CaCrMnO4 (Pmn21)

The starting structure is that of SrCr2O4 (Pmmn), with the Cr on one of its sites replaced by Mn, and Sr replaced by Ca.

Method
VASP relaxed the atoms and the lattice in PBE+U, with PBE PAW potentials (O, Ca_pv, Cr_pv, Mn_pv), a 520 eV cutoff, Gaussian smearing of 0.05 eV, U = 3.7 eV on Cr d, U = 3.9 eV on Mn d and 4×2×4 k-points along the computed cell's own vectors. r2SCAN was run once at that geometry, with no U, from the same starting spins. Its potential for Cr has the 3p shell in the core. The spins are collinear and spin–orbit coupling is left out, so no moment has an orbital part. An atom's moment is the part within a sphere round it, so the atoms' moments needn't add up to the cell's. In a test, such moments on V to Ni lay typically 0.2 to 0.4 μB from measured ordered moments. In a test, a search of spin orders like the one below ended with antiparallel spins for three in four known antiferromagnets, and with parallel ones for seven in eight ferromagnets.

Computing times, on virtual CPUs of a shared server
Method | k-points | Work | Runs | Total CPU time
PBE+U (VASP) | 4×2×4 | 1 cell of 28 atoms, relaxed | 6 | 5 h
r2SCAN (VASP) | 4×2×4 | 1 cell of 28 atoms, fixed geometry | 1 | 75 min
A total includes any relaxation, mostly from another method's geometry, and further runs for band edges, spin states, other properties or references, whose cells and meshes can differ.

The relaxed crystal lies within 0.1 Å of the higher symmetry Pmmn. In a test of crystals so near a higher symmetry, about one in twenty had stopped over 1 meV per atom short of its minimum. The PBE+U formation energy is against the pure elements, each relaxed by the same method but with no U on Cr or Mn. It includes the fitted corrections of Wang et al. (2021) that the Materials Project uses: −0.687 eV for each O, −1.999 eV for each Cr and −1.668 eV for each Mn. In a test on known compounds, such values lay typically 0.05 eV per atom from measured enthalpies, and over 0.18 in one case of ten. It doesn't show whether the crystal is stable against other compounds.

Structure
The crystal is orthorhombic (Pmn21). Its 28-atom cell in extended XYZ format, in Å:
28
Lattice="5.8368 0 0 0 11.1714 0 0 0 5.3411" pbc="T T T"
O 2.93 1.743 1.879
O 2.93 9.428 1.879
O 0.012 3.843 3.462
O 0.012 7.329 3.462
O 2.93 3.729 3.614
O 2.93 7.442 3.614
O 0.011 1.857 1.727
O 0.011 9.315 1.727
O 1.466 3.996 0.742
O 4.355 7.179 0.746
O 4.384 1.589 4.6
O 1.437 9.578 4.595
O 1.437 1.593 4.595
O 4.384 9.582 4.6
O 4.355 3.993 0.746
O 1.466 7.175 0.742
Ca 5.831 5.586 1.737
Ca 2.913 0 3.605
Ca 5.832 0 0.279
Ca 2.914 5.586 5.063
Cr 2.908 8.477 0.052
Cr 5.827 8.28 5.289
Cr 2.908 2.694 0.052
Cr 5.827 2.892 5.289
Mn 1.467 2.797 2.665
Mn 4.386 2.789 2.676
Mn 4.386 8.383 2.676
Mn 1.467 8.374 2.665

Spin moments in μB, in the same order of atoms:
PBE+U: 0.02 −0.02 −0.02 0.02 0.03 −0.03 −0.03 0.03 0.05 0.05 −0.05 −0.05 0.05 0.05 −0.05 −0.05 0.00 0.00 0.00 0.00 2.90 −2.90 −2.90 2.90 3.84 −3.84 3.84 −3.84
r2SCAN: 0.01 −0.01 −0.01 0.01 0.02 −0.02 −0.02 0.02 0.07 0.06 −0.07 −0.06 0.06 0.07 −0.06 −0.07 0.00 0.00 0.00 0.00 2.82 −2.82 −2.82 2.82 3.71 −3.71 3.71 −3.71

Results
Property | Method and value
Net spin moment of the 28-atom cell | PBE+U gives 0.00 μB, r2SCAN gives 0.00 μB
Formation energy | PBE+U gives −2.566 eV/atom
Volume | PBE+U gives 12.44 Å³ per atom

In PBE+U the state given has antiparallel spins that cancel, and a gap at the computed k-points. Its spins started with sizes of 4 μB on Cr and 5 μB on Mn. The crystal was first relaxed from a start with parallel spins, and two other patterns of signs were then tried at that geometry. The lower lay 19 meV per atom of Cr or Mn below the first state, so it was relaxed in its turn and is the one given. The first had parallel spins, with a net moment of 28.00 μB for this cell. An order that wasn't tried may lie lower. The relaxation kept the symmetry of the atoms and their starting spins. Any distortions of under 0.02 Å were then averaged out. The crystal started in the space group Pmmn and ended in Pmn21. That change may belong to this one state at 0 K, and need not be seen in a sample.